Relaxed structures: Zn4SnSiO8

Biaxial strain was applied to Zn4SnSiO8 in the (110) plane. Positive strain is tensile. The atoms and the rest of the lattice relaxed, so that the only stress is the imposed one.

Zn4SnSiO8 (I-4), -0.5% biaxial strain in the (110) plane, relaxed in PBEsol:
{"group": "C2", "cell": {"a": 10.06, "b": 6.709, "c": 7.135, "beta": 134.6}, "sites": [["O", "4c", 0.0201, 0.6618, 0.2437], ["O", "4c", 0.0225, 0.1185, 0.3263], ["O", "4c", 0.1948, 0.3813, 0.7163], ["O", "4c", 0.2251, 0.338, 0.2039], ["Si", "2b", 0, 0.2495, 0.5], ["Sn", "2a", 0, 0.498, 0], ["Zn", "4c", 0.1423, 0.8902, 0.8953], ["Zn", "4c", 0.2481, 0.6115, 0.6049]]}

Zn4SnSiO8 (I-4), -1% biaxial strain in the (110) plane, relaxed in PBEsol:
{"group": "C2", "cell": {"a": 10.01, "b": 6.675, "c": 7.119, "beta": 134.17}, "sites": [["O", "4c", 0.019, 0.6614, 0.2422], ["O", "4c", 0.023, 0.1185, 0.3257], ["O", "4c", 0.1945, 0.3807, 0.715], ["O", "4c", 0.2263, 0.338, 0.2043], ["Si", "2b", 0, 0.249, 0.5], ["Sn", "2a", 0, 0.4957, 0], ["Zn", "4c", 0.1427, 0.8915, 0.8986], ["Zn", "4c", 0.2455, 0.6125, 0.6012]]}

Zn4SnSiO8 (I-4), -1.5% biaxial strain in the (110) plane, relaxed in PBEsol:
{"group": "C2", "cell": {"a": 9.959, "b": 6.642, "c": 7.096, "beta": 133.68}, "sites": [["O", "4c", 0.018, 0.661, 0.2407], ["O", "4c", 0.0233, 0.1188, 0.3245], ["O", "4c", 0.1939, 0.3803, 0.7135], ["O", "4c", 0.2277, 0.3382, 0.2052], ["Si", "2b", 0, 0.2486, 0.5], ["Sn", "2a", 0, 0.4926, 0], ["Zn", "4c", 0.1428, 0.8927, 0.9019], ["Zn", "4c", 0.2429, 0.6135, 0.5971]]}

Zn4SnSiO8 (I-4), -1.5% biaxial strain in the (110) plane, other dimensions held, relaxed in PBEsol:
{"group": "C2", "cell": {"a": 9.959, "b": 6.642, "c": 7.096, "beta": 134.57}, "sites": [["O", "4c", 0.0138, 0.6572, 0.2417], ["O", "4c", 0.0198, 0.1211, 0.3203], ["O", "4c", 0.1983, 0.3783, 0.7158], ["O", "4c", 0.2303, 0.3418, 0.2132], ["Si", "2b", 0, 0.2489, 0.5], ["Sn", "2a", 0, 0.4973, 0], ["Zn", "4c", 0.1446, 0.8916, 0.8996], ["Zn", "4c", 0.2468, 0.612, 0.6016]]}
